Relaxed structures: Pd2SbHg

One point defect at a time was put into Pd2SbHg: Pd-on-Hg antisite; Sb vacancy. The perfect cell has 32 atoms. Its lattice was held, and the atoms relaxed.

A neutral Pd-on-Hg antisite in Pd2SbHg (Fm-3m), 32-atom cell, relaxed in LDA (VASP):
{"group": "Fm-3m", "cell": {"a": 13.05}, "sites": [["Hg", "4b", 0, 0, 0.5], ["Hg", "24d", 0, 0.25, 0.25], ["Pd", "4a", 0, 0, 0], ["Pd", "32f", 0.1227, 0.1227, 0.3773], ["Pd", "32f", 0.1232, 0.1232, 0.1232], ["Sb", "8c", 0.25, 0.25, 0.25], ["Sb", "24e", 0, 0, 0.2431]]}

A neutral Sb vacancy in Pd2SbHg (Fm-3m), 32-atom cell, relaxed in LDA (VASP):
{"group": "Fm-3m", "cell": {"a": 13.05}, "sites": [["Hg", "8c", 0.25, 0.25, 0.25], ["Hg", "24e", 0, 0, 0.2661], ["Pd", "32f", 0.1217, 0.1217, 0.1217], ["Pd", "32f", 0.1304, 0.1304, 0.3696], ["Sb", "4a", 0, 0, 0], ["Sb", "24d", 0, 0.25, 0.25]]}
